Relaxed structures: Pb8S3Se5

The S and Se atoms of Pb8S3Se5 were arranged in different patterns on the sites that they share. All patterns used one cell of 16 atoms with 8 of these sites, and the atoms and the lattice relaxed.

Pb8S3Se5 (Pm), relaxed in r2SCAN (VASP):
{"group": "Pm", "cell": {"a": 4.329, "b": 8.619, "c": 12.229, "beta": 90.03}, "sites": [["Pb", "1a", 0.2547, 0, 0.3753], ["Pb", "1a", 0.2761, 0, 0.8738], ["Pb", "1b", 0.254, 0.5, 0.379], ["Pb", "1b", 0.2724, 0.5, 0.8711], ["Pb", "2c", 0.7523, 0.2507, 0.1197], ["Pb", "2c", 0.7593, 0.2568, 0.6291], ["S", "1b", 0.2424, 0.5, 0.6273], ["S", "2c", 0.7282, 0.2508, 0.8744], ["Se", "1a", 0.2432, 0, 0.6263], ["Se", "1a", 0.2445, 0, 0.1241], ["Se", "1b", 0.2448, 0.5, 0.1246], ["Se", "2c", 0.7441, 0.2504, 0.376]]}

Pb8S3Se5 (Pm), relaxed in PBEsol (VASP):
{"group": "Pm", "cell": {"a": 4.263, "b": 8.521, "c": 12.087, "beta": 90.02}, "sites": [["Pb", "1a", 0.2532, 0, 0.3752], ["Pb", "1a", 0.264, 0, 0.8739], ["Pb", "1b", 0.2526, 0.5, 0.3791], ["Pb", "1b", 0.2618, 0.5, 0.8711], ["Pb", "2c", 0.7517, 0.2506, 0.1193], ["Pb", "2c", 0.7544, 0.257, 0.6293], ["S", "1b", 0.2454, 0.5, 0.6278], ["S", "2c", 0.7403, 0.2505, 0.8743], ["Se", "1a", 0.2454, 0, 0.6264], ["Se", "1a", 0.2456, 0, 0.1245], ["Se", "1b", 0.2461, 0.5, 0.1251], ["Se", "2c", 0.7466, 0.2503, 0.3756]]}

Pb8S3Se5 (Pmmm), relaxed in r2SCAN (VASP):
{"group": "Pmmm", "cell": {"a": 4.313, "b": 8.627, "c": 12.239}, "sites": [["Pb", "2o", 0.5, 0.243, 0], ["Pb", "2p", 0.5, 0.2492, 0.5], ["Pb", "2q", 0, 0, 0.2511], ["Pb", "2r", 0, 0.5, 0.2542], ["S", "1a", 0, 0, 0], ["S", "1c", 0, 0, 0.5], ["S", "1g", 0, 0.5, 0.5], ["Se", "1e", 0, 0.5, 0], ["Se", "4v", 0.5, 0.2496, 0.2507]]}

Pb8S3Se5 (Pmmm), relaxed in PBEsol (VASP):
{"group": "Pmmm", "cell": {"a": 4.26, "b": 8.522, "c": 12.095}, "sites": [["Pb", "2o", 0.5, 0.2427, 0], ["Pb", "2p", 0.5, 0.2492, 0.5], ["Pb", "2q", 0, 0, 0.251], ["Pb", "2r", 0, 0.5, 0.2543], ["S", "1a", 0, 0, 0], ["S", "1c", 0, 0, 0.5], ["S", "1g", 0, 0.5, 0.5], ["Se", "1e", 0, 0.5, 0], ["Se", "4v", 0.5, 0.2497, 0.2505]]}

Pb8S3Se5 (P2/m), relaxed in r2SCAN (VASP):
{"group": "P2/m", "cell": {"a": 8.623, "b": 4.312, "c": 12.233, "beta": 90.01}, "sites": [["Pb", "2m", 0.0068, 0, 0.7492], ["Pb", "2m", 0.4945, 0, 0.746], ["Pb", "2n", 0.2506, 0.5, 0.9964], ["Pb", "2n", 0.2568, 0.5, 0.5027], ["S", "1g", 0.5, 0, 0.5], ["S", "2n", 0.2505, 0.5, 0.7489], ["Se", "1a", 0, 0, 0], ["Se", "1c", 0, 0, 0.5], ["Se", "1d", 0.5, 0, 0], ["Se", "2n", 0.2504, 0.5, 0.2505]]}

Pb8S3Se5 (P2/m), relaxed in PBEsol (VASP):
{"group": "P2/m", "cell": {"a": 8.516, "b": 4.258, "c": 12.091, "beta": 90.01}, "sites": [["Pb", "2m", 0.007, 0, 0.7493], ["Pb", "2m", 0.4941, 0, 0.746], ["Pb", "2n", 0.2506, 0.5, 0.9963], ["Pb", "2n", 0.257, 0.5, 0.5029], ["S", "1g", 0.5, 0, 0.5], ["S", "2n", 0.2506, 0.5, 0.7488], ["Se", "1a", 0, 0, 0], ["Se", "1c", 0, 0, 0.5], ["Se", "1d", 0.5, 0, 0], ["Se", "2n", 0.2501, 0.5, 0.2502]]}

Pb8S3Se5 (Pmm2), relaxed in r2SCAN (VASP):
{"group": "Pmm2", "cell": {"a": 4.31, "b": 12.242, "c": 8.624}, "sites": [["Pb", "1a", 0, 0, 0.2499], ["Pb", "1a", 0, 0, 0.7487], ["Pb", "1b", 0, 0.5, 0.2571], ["Pb", "1b", 0, 0.5, 0.7435], ["Pb", "2h", 0.5, 0.2508, 0.9912], ["Pb", "2h", 0.5, 0.254, 0.5065], ["S", "1d", 0.5, 0.5, 0.5007], ["S", "2g", 0, 0.2511, 0.749], ["Se", "1c", 0.5, 0, 0.5004], ["Se", "1c", 0.5, 0, 0.9988], ["Se", "1d", 0.5, 0.5, 0.9988], ["Se", "2g", 0, 0.2506, 0.2499]]}

Pb8S3Se5 (Pmm2), relaxed in PBEsol (VASP):
{"group": "Pmm2", "cell": {"a": 4.257, "b": 12.099, "c": 8.518}, "sites": [["Pb", "1a", 0, 0, 0.2499], ["Pb", "1a", 0, 0, 0.7487], ["Pb", "1b", 0, 0.5, 0.2572], ["Pb", "1b", 0, 0.5, 0.7432], ["Pb", "2h", 0.5, 0.2507, 0.9911], ["Pb", "2h", 0.5, 0.254, 0.5067], ["S", "1d", 0.5, 0.5, 0.5011], ["S", "2g", 0, 0.2509, 0.7487], ["Se", "1c", 0.5, 0, 0.5003], ["Se", "1c", 0.5, 0, 0.9991], ["Se", "1d", 0.5, 0.5, 0.9996], ["Se", "2g", 0, 0.2505, 0.2494]]}
